Relaxed structures: AlAs

A uniaxial stress strained AlAs along [001]. Positive strain is tensile. The atoms and the rest of the lattice relaxed, so that the only stress is the imposed one.

AlAs (F-43m), +1.5% uniaxial strain along [001], relaxed in PBE (Quantum ESPRESSO):
{"group": "I-4m2", "cell": {"a": 4.035, "c": 5.82}, "sites": [["Al", "2a", 0, 0, 0], ["As", "2c", 0, 0.5, 0.25]]}

AlAs (F-43m), +3% uniaxial strain along [001], relaxed in PBE (Quantum ESPRESSO):
{"group": "I-4m2", "cell": {"a": 4.017, "c": 5.906}, "sites": [["Al", "2a", 0, 0, 0], ["As", "2c", 0, 0.5, 0.25]]}

AlAs (F-43m), +4.5% uniaxial strain along [001], relaxed in PBE (Quantum ESPRESSO):
{"group": "I-4m2", "cell": {"a": 4.001, "c": 5.992}, "sites": [["Al", "2a", 0, 0, 0], ["As", "2c", 0, 0.5, 0.25]]}

AlAs (F-43m), +4.5% uniaxial strain along [001], other dimensions held, relaxed in PBE (Quantum ESPRESSO):
{"group": "I-4m2", "cell": {"a": 4.054, "c": 5.992}, "sites": [["Al", "2a", 0, 0, 0], ["As", "2c", 0, 0.5, 0.25]]}
